Relaxed structures: Ti2AlN

In Ti2AlN, every Ti atom was replaced by V, Cr or Nb. Each began in the structure of Ti2AlN, and the atoms and the lattice relaxed within its symmetry.

Ti2AlN (P63/mmc), relaxed in r2SCAN:
{"group": "P6_3/mmc", "cell": {"a": 2.977, "c": 13.621}, "sites": [["Al", "2c", "1/3", "2/3", 0.25], ["N", "2a", 0, 0, 0], ["Ti", "4f", "1/3", "2/3", 0.5856]]}

Ti2AlN (P63/mmc), relaxed in r2SCAN+rVV10:
{"group": "P6_3/mmc", "cell": {"a": 2.971, "c": 13.601}, "sites": [["Al", "2c", "1/3", "2/3", 0.25], ["N", "2a", 0, 0, 0], ["Ti", "4f", "1/3", "2/3", 0.5857]]}

Ti2AlN (P63/mmc), relaxed in HSEsol:
{"group": "P6_3/mmc", "cell": {"a": 2.944, "c": 13.492}, "sites": [["Al", "2c", "1/3", "2/3", 0.25], ["N", "2a", 0, 0, 0], ["Ti", "4f", "1/3", "2/3", 0.5851]]}

Ti2AlN (P63/mmc), relaxed in HSE06:
{"group": "P6_3/mmc", "cell": {"a": 2.964, "c": 13.567}, "sites": [["Al", "2c", "1/3", "2/3", 0.25], ["N", "2a", 0, 0, 0], ["Ti", "4f", "1/3", "2/3", 0.5853]]}

V2AlN (P63/mmc), relaxed in PBEsol:
{"group": "P6_3/mmc", "cell": {"a": 2.848, "c": 12.991}, "sites": [["Al", "2c", "1/3", "2/3", 0.25], ["N", "2a", 0, 0, 0], ["V", "4f", "1/3", "2/3", 0.5844]]}

V2AlN (P63/mmc), relaxed in r2SCAN+rVV10:
{"group": "P6_3/mmc", "cell": {"a": 2.83, "c": 13.158}, "sites": [["Al", "2c", "1/3", "2/3", 0.25], ["N", "2a", 0, 0, 0], ["V", "4f", "1/3", "2/3", 0.5866]]}

V2AlN (P63/mmc), relaxed in HSEsol:
{"group": "P6_3/mmc", "cell": {"a": 2.815, "c": 12.913}, "sites": [["Al", "2c", "1/3", "2/3", 0.25], ["N", "2a", 0, 0, 0], ["V", "4f", "1/3", "2/3", 0.5852]]}

V2AlN (P63/mmc), relaxed in HSE06:
{"group": "P6_3/mmc", "cell": {"a": 2.831, "c": 12.997}, "sites": [["Al", "2c", "1/3", "2/3", 0.25], ["N", "2a", 0, 0, 0], ["V", "4f", "1/3", "2/3", 0.5853]]}

Cr2AlN (P63/mmc), spin-polarized, relaxed in PBEsol:
{"group": "P6_3/mmc", "cell": {"a": 2.806, "c": 12.591}, "sites": [["Al", "2c", "1/3", "2/3", 0.25], ["Cr", "4f", "1/3", "2/3", 0.5824], ["N", "2a", 0, 0, 0]]}

Cr2AlN (P63/mmc), spin-polarized, relaxed in r2SCAN+rVV10:
{"group": "P6_3/mmc", "cell": {"a": 2.858, "c": 12.985}, "sites": [["Al", "2c", "1/3", "2/3", 0.25], ["Cr", "4f", "1/3", "2/3", 0.5877], ["N", "2a", 0, 0, 0]]}

Cr2AlN (P63/mmc), spin-polarized, relaxed in HSEsol:
{"group": "P6_3/mmc", "cell": {"a": 2.866, "c": 12.938}, "sites": [["Al", "2c", "1/3", "2/3", 0.25], ["Cr", "4f", "1/3", "2/3", 0.5866], ["N", "2a", 0, 0, 0]]}

Cr2AlN (P63/mmc), spin-polarized, relaxed in HSE06 (doubtful):
{"group": "P6_3/mmc", "cell": {"a": 2.927, "c": 13.269}, "sites": [["Al", "2c", "1/3", "2/3", 0.25], ["Cr", "4f", "1/3", "2/3", 0.5858], ["N", "2a", 0, 0, 0]]}

Nb2AlN (P63/mmc), relaxed in PBEsol:
{"group": "P6_3/mmc", "cell": {"a": 2.981, "c": 14.285}, "sites": [["Al", "2c", "1/3", "2/3", 0.25], ["N", "2a", 0, 0, 0], ["Nb", "4f", "1/3", "2/3", 0.5933]]}

Nb2AlN (P63/mmc), relaxed in r2SCAN+rVV10:
{"group": "P6_3/mmc", "cell": {"a": 2.98, "c": 14.423}, "sites": [["Al", "2c", "1/3", "2/3", 0.25], ["N", "2a", 0, 0, 0], ["Nb", "4f", "1/3", "2/3", 0.5943]]}

Nb2AlN (P63/mmc), relaxed in HSEsol:
{"group": "P6_3/mmc", "cell": {"a": 2.962, "c": 14.247}, "sites": [["Al", "2c", "1/3", "2/3", 0.25], ["N", "2a", 0, 0, 0], ["Nb", "4f", "1/3", "2/3", 0.5935]]}

Nb2AlN (P63/mmc), relaxed in HSE06:
{"group": "P6_3/mmc", "cell": {"a": 2.977, "c": 14.326}, "sites": [["Al", "2c", "1/3", "2/3", 0.25], ["N", "2a", 0, 0, 0], ["Nb", "4f", "1/3", "2/3", 0.5937]]}

V2AlN (P63/mmc), held on the lattice of Ti2AlN, relaxed in r2SCAN:
{"group": "P6_3/mmc", "cell": {"a": 2.976, "c": 13.622}, "sites": [["Al", "2c", "1/3", "2/3", 0.25], ["N", "2a", 0, 0, 0], ["V", "4f", "1/3", "2/3", 0.5803]]}

V2AlN (P63/mmc), held on the lattice of Ti2AlN, relaxed in PBEsol:
{"group": "P6_3/mmc", "cell": {"a": 2.964, "c": 13.537}, "sites": [["Al", "2c", "1/3", "2/3", 0.25], ["N", "2a", 0, 0, 0], ["V", "4f", "1/3", "2/3", 0.5794]]}

V2AlN (P63/mmc), held on the lattice of Ti2AlN, relaxed in r2SCAN+rVV10:
{"group": "P6_3/mmc", "cell": {"a": 2.971, "c": 13.601}, "sites": [["Al", "2c", "1/3", "2/3", 0.25], ["N", "2a", 0, 0, 0], ["V", "4f", "1/3", "2/3", 0.5805]]}

V2AlN (P63/mmc), held on the lattice of Ti2AlN, relaxed in HSEsol:
{"group": "P6_3/mmc", "cell": {"a": 2.945, "c": 13.492}, "sites": [["Al", "2c", "1/3", "2/3", 0.25], ["N", "2a", 0, 0, 0], ["V", "4f", "1/3", "2/3", 0.5784]]}

V2AlN (P63/mmc), held on the lattice of Ti2AlN, relaxed in HSE06:
{"group": "P6_3/mmc", "cell": {"a": 2.963, "c": 13.569}, "sites": [["Al", "2c", "1/3", "2/3", 0.25], ["N", "2a", 0, 0, 0], ["V", "4f", "1/3", "2/3", 0.5784]]}
